Relaxed structures: Sr2SnO4

Biaxial strain was applied to Sr2SnO4 in the (100) plane. Positive strain is tensile. The atoms and the rest of the lattice relaxed, so that the only stress is the imposed one.

Sr2SnO4 (I4/mmm), unstable to distortion according to a learned potential, relaxed in PBE (CP2K):
{"group": "I4/mmm", "cell": {"a": 4.145, "c": 12.775}, "sites": [["O", "4c", 0, 0.5, 0], ["O", "4e", 0, 0, 0.1641], ["Sn", "2a", 0, 0, 0], ["Sr", "4e", 0, 0, 0.3537]]}

Sr2SnO4 (I4/mmm), -2.4% biaxial strain in the (100) plane, relaxed in PBEsol (VASP):
{"group": "Immm", "cell": {"a": 3.966, "b": 4.122, "c": 12.254}, "sites": [["O", "2b", 0, 0.5, 0.5], ["O", "2d", 0, 0.5, 0], ["O", "4i", 0, 0, 0.1659], ["Sn", "2a", 0, 0, 0], ["Sr", "4i", 0, 0, 0.3549]]}

Sr2SnO4 (I4/mmm), -2.4% biaxial strain in the (100) plane, relaxed in PBE (CP2K):
{"group": "Immm", "cell": {"a": 4.046, "b": 4.206, "c": 12.468}, "sites": [["O", "2b", 0, 0.5, 0.5], ["O", "2d", 0, 0.5, 0], ["O", "4i", 0, 0, 0.1655], ["Sn", "2a", 0, 0, 0], ["Sr", "4i", 0, 0, 0.3544]]}

Sr2SnO4 (I4/mmm), -1.2% biaxial strain in the (100) plane, relaxed in PBEsol (VASP):
{"group": "Immm", "cell": {"a": 4.015, "b": 4.091, "c": 12.405}, "sites": [["O", "2b", 0, 0.5, 0.5], ["O", "2d", 0, 0.5, 0], ["O", "4i", 0, 0, 0.1652], ["Sn", "2a", 0, 0, 0], ["Sr", "4i", 0, 0, 0.3544]]}

Sr2SnO4 (I4/mmm), -1.2% biaxial strain in the (100) plane, relaxed in PBE (CP2K):
{"group": "Immm", "cell": {"a": 4.096, "b": 4.174, "c": 12.621}, "sites": [["O", "2b", 0, 0.5, 0.5], ["O", "2d", 0, 0.5, 0], ["O", "4i", 0, 0, 0.1648], ["Sn", "2a", 0, 0, 0], ["Sr", "4i", 0, 0, 0.354]]}

Sr2SnO4 (I4/mmm), +1.2% biaxial strain in the (100) plane, relaxed in PBEsol (VASP):
{"group": "Immm", "cell": {"a": 4.038, "b": 4.112, "c": 12.706}, "sites": [["O", "2b", 0, 0.5, 0.5], ["O", "2d", 0, 0.5, 0], ["O", "4i", 0, 0, 0.1636], ["Sn", "2a", 0, 0, 0], ["Sr", "4i", 0, 0, 0.3537]]}

Sr2SnO4 (I4/mmm), +1.2% biaxial strain in the (100) plane, relaxed in PBE (CP2K):
{"group": "Immm", "cell": {"a": 4.12, "b": 4.195, "c": 12.928}, "sites": [["O", "2b", 0, 0.5, 0.5], ["O", "2d", 0, 0.5, 0], ["O", "4i", 0, 0, 0.1634], ["Sn", "2a", 0, 0, 0], ["Sr", "4i", 0, 0, 0.3535]]}

Sr2SnO4 (I4/mmm), +2.4% biaxial strain in the (100) plane, relaxed in PBEsol (VASP):
{"group": "Immm", "cell": {"a": 4.015, "b": 4.161, "c": 12.857}, "sites": [["O", "2b", 0, 0.5, 0.5], ["O", "2d", 0, 0.5, 0], ["O", "4i", 0, 0, 0.1628], ["Sn", "2a", 0, 0, 0], ["Sr", "4i", 0, 0, 0.3535]]}

Sr2SnO4 (I4/mmm), +2.4% biaxial strain in the (100) plane, relaxed in PBE (CP2K):
{"group": "Immm", "cell": {"a": 4.096, "b": 4.245, "c": 13.081}, "sites": [["O", "2b", 0, 0.5, 0.5], ["O", "2d", 0, 0.5, 0], ["O", "4i", 0, 0, 0.1626], ["Sn", "2a", 0, 0, 0], ["Sr", "4i", 0, 0, 0.3534]]}

Sr2SnO4 (I4/mmm), +2.4% biaxial strain in the (100) plane, other dimensions held, relaxed in PBEsol (VASP):
{"group": "Immm", "cell": {"a": 4.063, "b": 4.161, "c": 12.857}, "sites": [["O", "2b", 0, 0.5, 0.5], ["O", "2d", 0, 0.5, 0], ["O", "4i", 0, 0, 0.1626], ["Sn", "2a", 0, 0, 0], ["Sr", "4i", 0, 0, 0.3539]]}

Sr2SnO4 (I4/mmm), +2.4% biaxial strain in the (100) plane, other dimensions held, relaxed in PBE (CP2K):
{"group": "Immm", "cell": {"a": 4.145, "b": 4.245, "c": 13.081}, "sites": [["O", "2b", 0, 0.5, 0.5], ["O", "2d", 0, 0.5, 0], ["O", "4i", 0, 0, 0.1625], ["Sn", "2a", 0, 0, 0], ["Sr", "4i", 0, 0, 0.3538]]}
